Monoclinic TiNb2MoC2 from first principles

The starting structure is that of Nb2C (P-3m1), with 1/4 of the Nb replaced by Mo and 1/4 of the Nb replaced by Ti in one ordered arrangement.

Method
Structure relaxed by PBEsol in the program VASP. Relaxed separately: the machine-learned potential MACE-MPA-0.

Computing times, on virtual CPUs of a shared server
Method | k-points | One run
PBEsol (VASP) | 13×9×13 | 2.7 min on 8 CPUs
MACE-MPA-0 | n/a | under 1 s on 1 CPU
One run is the wall time to compute the 6-atom cell from scratch, at fixed geometry with those k-points, plus any analysis of its bands, orbitals and charges, which differs between methods.

The density of states is a broadened average over interpolated bands, and can be 20% or more from the value at the Fermi level itself. The formation energy's elemental references include diamond-cubic C.

Structure
data_TiNb2MoC2
_symmetry_space_group_name_H-M 'Cm'
_symmetry_Int_Tables_number 8
_cell_length_a 11.047
_cell_length_b 3.064
_cell_length_c 5.275
_cell_angle_alpha 90
_cell_angle_beta 118.36
_cell_angle_gamma 90
loop_
_atom_site_label
_atom_site_fract_x
_atom_site_fract_y
_atom_site_fract_z
C1 0.9997 0 0.9986
C2 0.4997 0 0.4999
Ti1 0.375 0 0.0431
Nb1 0.1275 0 0.4588
Nb2 0.8753 0 0.5416
Mo1 0.6229 0 0.958

Properties
Property | PBEsol | MACE-MPA-0
Formation energy (eV/atom) | −0.523 | −0.477
Volume per atom (Å³) | 13.09 | 13.28
Bulk modulus (GPa) | n/a | 217
Density of states at E_F (states/eV per atom) | 0.51 | n/a

It has no band gap in PBEsol, and the states at the Fermi level are mainly Nb d and Mo d.

Stability
At 0 K, MACE-MPA-0 finds no imaginary vibration in a supercell of 24 atoms.